Relaxed structures: Y2SnC

In Y2SnC, every Sn atom was replaced by Al, Ga or Ge. Each began in the structure of Y2SnC, and the atoms and the lattice relaxed within its symmetry.

Y2SnC (R-3m), relaxed in r2SCAN+SOC (our DFT code):
{"group": "R-3m", "cell": {"a": 3.634, "c": 23.565}, "sites": [["C", "3b", 0, 0, 0.5], ["Sn", "3a", 0, 0, 0], ["Y", "6c", 0, 0, 0.2236]]}

Y2SnC (R-3m), relaxed in HSE06 (our DFT code):
{"group": "R-3m", "cell": {"a": 3.624, "c": 23.584}, "sites": [["C", "3b", 0, 0, 0.5], ["Sn", "3a", 0, 0, 0], ["Y", "6c", 0, 0, 0.2233]]}

Y2SnC (R-3m), relaxed in LDA (CP2K):
{"group": "R-3m", "cell": {"a": 3.547, "c": 23.235}, "sites": [["C", "3b", 0, 0, 0.5], ["Sn", "3a", 0, 0, 0], ["Y", "6c", 0, 0, 0.2237]]}

Y2AlC (R-3m), unstable to distortion according to a learned potential, relaxed in PBEsol (our DFT code):
{"group": "R-3m", "cell": {"a": 3.529, "c": 23.465}, "sites": [["Al", "3a", 0, 0, 0], ["C", "3b", 0, 0, 0.5], ["Y", "6c", 0, 0, 0.2244]]}

Y2AlC (R-3m), unstable to distortion according to a learned potential, relaxed in r2SCAN+SOC (our DFT code):
{"group": "R-3m", "cell": {"a": 3.577, "c": 23.721}, "sites": [["Al", "3a", 0, 0, 0], ["C", "3b", 0, 0, 0.5], ["Y", "6c", 0, 0, 0.2241]]}

Y2AlC (R-3m), unstable to distortion according to a learned potential, relaxed in HSE06 (our DFT code):
{"group": "R-3m", "cell": {"a": 3.571, "c": 23.912}, "sites": [["Al", "3a", 0, 0, 0], ["C", "3b", 0, 0, 0.5], ["Y", "6c", 0, 0, 0.2233]]}

Y2AlC (R-3m), unstable to distortion according to a learned potential, relaxed in LDA (CP2K):
{"group": "R-3m", "cell": {"a": 3.494, "c": 23.156}, "sites": [["Al", "3a", 0, 0, 0], ["C", "3b", 0, 0, 0.5], ["Y", "6c", 0, 0, 0.2248]]}

Y2GaC (R-3m), unstable to distortion according to a learned potential, relaxed in PBEsol (our DFT code):
{"group": "R-3m", "cell": {"a": 3.553, "c": 22.505}, "sites": [["C", "3b", 0, 0, 0.5], ["Ga", "3a", 0, 0, 0], ["Y", "6c", 0, 0, 0.2269]]}

Y2GaC (R-3m), unstable to distortion according to a learned potential, relaxed in r2SCAN+SOC (our DFT code):
{"group": "R-3m", "cell": {"a": 3.593, "c": 22.839}, "sites": [["C", "3b", 0, 0, 0.5], ["Ga", "3a", 0, 0, 0], ["Y", "6c", 0, 0, 0.2263]]}

Y2GaC (R-3m), unstable to distortion according to a learned potential, relaxed in HSE06 (our DFT code):
{"group": "R-3m", "cell": {"a": 3.581, "c": 23.183}, "sites": [["C", "3b", 0, 0, 0.5], ["Ga", "3a", 0, 0, 0], ["Y", "6c", 0, 0, 0.2251]]}

Y2GaC (R-3m), unstable to distortion according to a learned potential, relaxed in LDA (CP2K):
{"group": "R-3m", "cell": {"a": 3.538, "c": 21.775}, "sites": [["C", "3b", 0, 0, 0.5], ["Ga", "3a", 0, 0, 0], ["Y", "6c", 0, 0, 0.2283]]}

Y2GeC (R-3m), unstable to distortion according to a learned potential, relaxed in PBEsol (our DFT code):
{"group": "R-3m", "cell": {"a": 3.556, "c": 22.058}, "sites": [["C", "3b", 0, 0, 0.5], ["Ge", "3a", 0, 0, 0], ["Y", "6c", 0, 0, 0.228]]}

Y2GeC (R-3m), unstable to distortion according to a learned potential, relaxed in r2SCAN+SOC (our DFT code):
{"group": "R-3m", "cell": {"a": 3.601, "c": 22.224}, "sites": [["C", "3b", 0, 0, 0.5], ["Ge", "3a", 0, 0, 0], ["Y", "6c", 0, 0, 0.2278]]}

Y2GeC (R-3m), unstable to distortion according to a learned potential, relaxed in HSE06 (our DFT code):
{"group": "R-3m", "cell": {"a": 3.584, "c": 22.379}, "sites": [["C", "3b", 0, 0, 0.5], ["Ge", "3a", 0, 0, 0], ["Y", "6c", 0, 0, 0.227]]}

Y2GeC (R-3m), unstable to distortion according to a learned potential, relaxed in LDA (CP2K):
{"group": "R-3m", "cell": {"a": 3.524, "c": 21.789}, "sites": [["C", "3b", 0, 0, 0.5], ["Ge", "3a", 0, 0, 0], ["Y", "6c", 0, 0, 0.2283]]}

Y2GeC (R-3m), held on the lattice of Y2SnC, relaxed in r2SCAN (our DFT code):
{"group": "R-3m", "cell": {"a": 3.633, "c": 23.587}, "sites": [["C", "3b", 0, 0, 0.5], ["Ge", "3a", 0, 0, 0], ["Y", "6c", 0, 0, 0.2255]]}

Y2GeC (R-3m), held on the lattice of Y2SnC, relaxed in PBEsol (our DFT code):
{"group": "R-3m", "cell": {"a": 3.581, "c": 23.53}, "sites": [["C", "3b", 0, 0, 0.5], ["Ge", "3a", 0, 0, 0], ["Y", "6c", 0, 0, 0.2252]]}

Y2GeC (R-3m), held on the lattice of Y2SnC, relaxed in r2SCAN+SOC (our DFT code):
{"group": "R-3m", "cell": {"a": 3.634, "c": 23.565}, "sites": [["C", "3b", 0, 0, 0.5], ["Ge", "3a", 0, 0, 0], ["Y", "6c", 0, 0, 0.2256]]}

Y2GeC (R-3m), held on the lattice of Y2SnC, relaxed in HSE06 (our DFT code):
{"group": "R-3m", "cell": {"a": 3.624, "c": 23.579}, "sites": [["C", "3b", 0, 0, 0.5], ["Ge", "3a", 0, 0, 0], ["Y", "6c", 0, 0, 0.2251]]}

Y2GeC (R-3m), held on the lattice of Y2SnC, relaxed in LDA (CP2K):
{"group": "R-3m", "cell": {"a": 3.547, "c": 23.236}, "sites": [["C", "3b", 0, 0, 0.5], ["Ge", "3a", 0, 0, 0], ["Y", "6c", 0, 0, 0.2255]]}
